Crystal record: TiTa2W3 (P4/mmm)

This crystal was built from TiTa2Mo3 (P4/mmm) by replacing Mo by W.

r2SCAN: meta-GGA DFT (our DFT code), gave the structure
HSE06: hybrid DFT (our DFT code), relaxed for itself
PBEsol: plane-wave DFT (our DFT code), relaxed for itself
PET-OMAD-S: machine-learned potential, relaxed for itself

Computing times, on virtual CPUs of a shared AMD EPYC server
Method | k-points | One run
r2SCAN (our DFT code) | 12×12×4 | 63 s on 1 CPU
r2SCAN (VASP) | 12×12×4 | not given
PBEsol (our DFT code) | 12×12×4 | 39 s on 1 CPU
r2SCAN+SOC (our DFT code) | 12×12×4 | 83 s on 1 CPU
HSE06 (our DFT code) | 10×10×3 | 33 s on 4 CPUs
PET-OMAD-S | n/a | under 1 s on 1 CPU
PBEsol+DMFT (w2dynamics) | 14×14×6 | not given
One run is the wall time to compute the 6-atom cell from scratch, at fixed geometry with those k-points, plus any analysis of its bands, orbitals and charges, which differs between methods. DMFT's k-points and times are for primitive cells, which can have fewer atoms, and one run covers its bands and all the iterations of its loop.

HSE06 tends to make a metal's bands too wide and its moments too large, so a GGA is often nearer to measurement. The density of states is a broadened average over interpolated bands, and can be 20% or more from the value at the Fermi level itself.

data_TiTa2W3
_symmetry_space_group_name_H-M 'P4/mmm'
_symmetry_Int_Tables_number 123
_cell_length_a 3.218
_cell_length_b 3.218
_cell_length_c 9.571
_cell_angle_alpha 90
_cell_angle_beta 90
_cell_angle_gamma 90
loop_
_atom_site_label
_atom_site_fract_x
_atom_site_fract_y
_atom_site_fract_z
Ti1 0 0 0
W1 0.5 0.5 0.5
W2 0.5 0.5 0.1647
Ta1 0 0 0.3308

Formation energy (eV/atom): r2SCAN gives −0.015, HSE06 gives 0.011, PBEsol gives −0.034, PET-OMAD-S gives −0.018
Volume per atom (Å³): r2SCAN gives 16.52, HSE06 gives 16.47, PBEsol gives 16.21, PET-OMAD-S gives 16.21
Bulk modulus (GPa): HSE06 gives 241, PBEsol gives 239, PET-OMAD-S gives 213
Density of states at E_F (states/eV per atom): r2SCAN gives 1.03, HSE06 gives 0.85, PBEsol gives 1.03
Shear modulus (GPa): PBEsol gives 68, PET-OMAD-S gives 45
Debye temperature from elasticity (K): PBEsol gives 271, PET-OMAD-S gives 220

It has no band gap in r2SCAN. It has none in HSE06 either. The force field EAM disagrees on the shear modulus, giving 101 GPa. Dynamical mean-field theory (PBEsol+DMFT in w2dynamics; U = 3.7 eV and J = 0.57 eV on Ti d) describes the paramagnet at 600 K. Such results depend on U and J. The paramagnet is a Fermi liquid. It has a mass enhancement of 1.0 and no large unscreened d moment.

At 0 K, r2SCAN finds no imaginary vibration at the zone centre.